Crystal record: Ga4TeSSe2 (P3m1)

Ga4TeSSe2 was built from Ga2TeSe (P-6m2; itself made from GaSe by substitution) by replacing 50% of the Te by S in an ordered pattern.

How was it computed?
We optimised the atoms and lattice with plane-wave PBE+D3(BJ) in our DFT code, keeping the symmetry. We then ran G0W0@PBE (VASP) on the result. For comparison we relaxed it with the machine-learned potential MACE-MPA-0+D3(BJ).

Computing times, on virtual CPUs of a shared Intel Xeon (Granite Rapids) server
Method | k-points | One run
PBE+D3(BJ) (our DFT code) | 7×7×2 | 57 s on 1 CPU
r2SCAN+D3(BJ) (our DFT code) | 7×7×2 | 48 s on 1 CPU
HSE06 (VASP) | 4×4×1 | not given
G0W0@PBE (VASP) | 3×3×1 | not given
MACE-MPA-0+D3(BJ) | n/a | under 1 s on 1 CPU
One run is the wall time to compute the 8-atom cell from scratch, at fixed geometry with those k-points, plus any analysis of its bands, orbitals and charges, which differs between methods.

The G0W0@PBE gap is rough, as its k-mesh is coarse. Spin-orbit coupling is left out of the properties listed below, though the crystal holds Te. The formation energy's elemental references include the S8 molecule.

What does the calculation predict?
Property | Method and value
Band gap (eV) | PBE+D3(BJ) gives 0.59, G0W0@PBE gives 1.31
Formation energy (eV/atom) | PBE+D3(BJ) gives −0.505, MACE-MPA-0+D3(BJ) gives −0.535
Volume per atom (Å³) | PBE+D3(BJ) gives 24.98, MACE-MPA-0+D3(BJ) gives 25.03
Bulk modulus (GPa) | PBE+D3(BJ) gives 31, MACE-MPA-0+D3(BJ) gives 32

In PBE+D3(BJ) the gap is direct; the valence edge is mainly Te p.

What is known of its stability?
At 0 K, PBE+D3(BJ) finds no imaginary vibration at the zone centre. Its PBE+D3(BJ) energy of mixing from Ga2TeSe and Ga2SSe in the P-6m2 structure is +18 meV/atom.

Where are the atoms?
Trigonal, P3m1 (No. 156), with a = 3.815 Å, c = 15.856 Å
Ga 1b (1/3, 2/3, 0.0710), 1b (1/3, 2/3, 0.9168), 1a (0, 0, 0.4355), 1a (0, 0, 0.5894)
Se 1a (0, 0, 0.8443), 1a (0, 0, 0.1442)
S 1c (2/3, 1/3, 0.6514)
Te 1c (2/3, 1/3, 0.3474)